Relaxed structures: InGaTe2

In InGaTe2, one Te atom in 16 (next to 3 Ga) was replaced by P or Cl. All runs used one cell of 32 atoms, in which the atoms and the lattice relaxed.

P substituting for Te (next to 3 Ga) in InGaTe2 (P-6m2), 1 in 16, spin-polarized, relaxed in PBE+D3(BJ) (VASP):
{"group": "P3m1", "cell": {"a": 8.356, "c": 16.675}, "sites": [["Ga", "1b", "1/3", "2/3", 0.071], ["Ga", "1b", "1/3", "2/3", 0.9239], ["Ga", "3d", 0.2984, 0.1492, 0.9206], ["Ga", "3d", 0.3296, 0.1648, 0.0683], ["In", "1c", "2/3", "1/3", 0.4211], ["In", "1c", "2/3", "1/3", 0.5882], ["In", "3d", 0.1667, 0.3334, 0.4183], ["In", "3d", 0.1668, 0.3336, 0.585], ["P", "1a", 0, 0, 0.8581], ["Te", "1a", 0, 0, 0.1465], ["Te", "1b", "1/3", "2/3", 0.3297], ["Te", "1b", "1/3", "2/3", 0.673], ["Te", "3d", 0.3302, 0.1651, 0.6742], ["Te", "3d", 0.3351, 0.1676, 0.3308], ["Te", "3d", 0.5011, 0.0021, 0.1423], ["Te", "3d", 0.5012, 0.0025, 0.8568]]}

Cl substituting for Te (next to 3 Ga) in InGaTe2 (P-6m2), 1 in 16, spin-polarized, relaxed in PBE+D3(BJ) (VASP):
{"group": "P3m1", "cell": {"a": 8.427, "c": 16.897}, "sites": [["Cl", "1a", 0, 0, 0.8801], ["Ga", "1b", "1/3", "2/3", 0.0703], ["Ga", "1b", "1/3", "2/3", 0.9249], ["Ga", "3d", 0.3307, 0.1653, 0.074], ["Ga", "3d", 0.3489, 0.1744, 0.9275], ["In", "1c", "2/3", "1/3", 0.4203], ["In", "1c", "2/3", "1/3", 0.5858], ["In", "3d", 0.1667, 0.3335, 0.5809], ["In", "3d", 0.167, 0.3339, 0.4161], ["Te", "1a", 0, 0, 0.1462], ["Te", "1b", "1/3", "2/3", 0.329], ["Te", "1b", "1/3", "2/3", 0.6674], ["Te", "3d", 0.0016, 0.5008, 0.1433], ["Te", "3d", 0.0022, 0.5011, 0.8499], ["Te", "3d", 0.3289, 0.1644, 0.6691], ["Te", "3d", 0.3363, 0.1681, 0.3311]]}
